Sc5Mn4Pd (P4/mmm)

Sc5Mn4Pd was built from Sc5Co4Pd (P4/mmm) by replacing Co by Mn.

How was it computed?
Structure relaxed by r2SCAN in the program VASP. Also run on that structure: BEEF-vdW (VASP). Relaxed separately: PBEsol (Quantum ESPRESSO) and the machine-learned potential MACE-MPA-0.

Computing times, on virtual CPUs of a shared Intel Xeon server
Method | k-points | One run
r2SCAN (VASP) | 11×11×2 | not given
PBEsol (Quantum ESPRESSO) | 11×11×2 | 4.3 min on 16 CPUs
BEEF-vdW (VASP) | 11×11×2 | not given
MACE-MPA-0 | n/a | under 1 s on 1 CPU
PBEsol+DMFT (w2dynamics) | 10×10×2 | not given
One run is the wall time to compute the 10-atom cell from scratch, at fixed geometry with those k-points, plus any analysis of its bands, orbitals and charges, which differs between methods. DMFT's k-points and times are for primitive cells, which can have fewer atoms, and one run covers its bands and all the iterations of its loop.

A machine-learned potential finds that this structure, once disturbed, distorts and gains at least 24 meV per atom. r2SCAN tends to overstate a metal's moments. The formation energy's elemental references include antiferromagnetic fcc Mn. BEEF-vdW is a GGA with nonlocal correlation for dispersion forces, fitted with surface chemistry in mind. The density of states is a broadened average over interpolated bands, and can be 20% or more from the value at the Fermi level itself. The spins were started parallel, and another order may lie lower.

What does the calculation predict?
Formation energy (eV/atom): r2SCAN gives −0.250, PBEsol gives −0.081, MACE-MPA-0 gives −0.152
Spin moment per atom (μB): r2SCAN gives 1.32, PBEsol gives 0.68, BEEF-vdW gives 1.08
Volume per atom (Å³): r2SCAN gives 19.19, PBEsol gives 16.04, MACE-MPA-0 gives 17.58
Bulk modulus (GPa): MACE-MPA-0 gives 63
Density of states at E_F (states/eV per atom): r2SCAN gives 1.05, PBEsol gives 1.26, BEEF-vdW gives 1.54

It has no band gap in r2SCAN, and the states at the Fermi level are mainly Sc d and Mn d. Dynamical mean-field theory (PBEsol+DMFT in w2dynamics; U = 6 eV and J = 0.76 eV on Mn d; U = 5.1 eV and J = 0.7 eV on Pd d) describes the paramagnet at 600 K. Such results depend on U and J. The paramagnet is a metal whose carriers scatter strongly off the large moments of Mn, so no mass enhancement is given. It has unscreened d moments of up to 3.3 μB.

What is known of its stability?
At 0 K, MACE-MPA-0 finds it unstable, with imaginary vibration in a supercell of 40 atoms (down to 60i cm⁻¹).

Where are the atoms?
The crystal is tetragonal, P4/mmm (No. 123), with a = 3.377 Å, c = 16.829 Å. Its sites are Sc 1a (0, 0, 0), 2g (0, 0, 0.2045), 2g (0, 0, 0.4046); Mn 2h (1/2, 1/2, 0.1030), 2h (1/2, 1/2, 0.3036); Pd 1d (1/2, 1/2, 1/2).